YPt6Sb (P4/mmm)

This crystal was derived from YPd6Sb (P4/mmm) by replacing Pd by Pt.

Our DFT code relaxed the cell in r2SCAN, with our DFT code's soft PAW datasets, plane waves to 500 eV, Gaussian smearing of 0.1 eV. A copy was also relaxed with the hybrid HSE06 (our DFT code), PBEsol (our DFT code) and the machine-learned potential MACE-MPA-0.

Computing times, on virtual CPUs of a shared Intel Xeon server
Method | k-points | One run
r2SCAN (our DFT code) | 7×7×10 | 2.5 min on 1 CPU
r2SCAN (VASP) | 7×7×10 | not given
PBEsol (our DFT code) | 7×7×10 | 74 s on 1 CPU
r2SCAN+SOC (our DFT code) | 7×7×10 | 2.4 min on 2 CPUs
HSE06 (our DFT code) | 6×6×8 | 72 s on 8 CPUs
HISS (our DFT code) | 6×6×8 | 66 s on 8 CPUs
MACE-MPA-0 | n/a | under 1 s on 1 CPU
One run is the wall time to compute the 8-atom cell from scratch, at fixed geometry with those k-points, plus any analysis of its bands, orbitals and charges, which differs between methods.

HSE06 tends to make a metal's bands too wide and its moments too large, so a GGA is often nearer to measurement. The density of states is a broadened average over interpolated bands, and can be 20% or more from the value at the Fermi level itself.

The crystal is tetragonal, P4/mmm (No. 123), with a = 5.734 Å, c = 4.107 Å. Its sites are Y 1a (0, 0, 0); Pt 2f (0, 1/2, 0), 4k (0.251, 0.251, 1/2); Sb 1c (1/2, 1/2, 0).

Property | Method and value
Formation energy (eV/atom) | r2SCAN gives −0.601, HSE06 gives −0.732, PBEsol gives −0.574, MACE-MPA-0 gives −0.586
Volume per atom (Å³) | r2SCAN gives 16.88, HSE06 gives 16.70, PBEsol gives 16.55, MACE-MPA-0 gives 17.30
Bulk modulus (GPa) | PBEsol gives 207, MACE-MPA-0 gives 197
Density of states at E_F (states/eV per atom) | r2SCAN gives 0.37, HSE06 gives 0.22, PBEsol gives 0.42
Shear modulus (GPa) | PBEsol gives 53, MACE-MPA-0 gives 47
Debye temperature from elasticity (K) | PBEsol gives 232, MACE-MPA-0 gives 220
Highest phonon at Γ (cm⁻¹) | PBEsol gives 210, MACE-MPA-0 gives 202

It has no band gap in r2SCAN, and the states at the Fermi level are mainly Pt d. It has none in HSE06 or HISS either.

At 0 K, MACE-MPA-0 finds no imaginary vibration in a supercell of 64 atoms.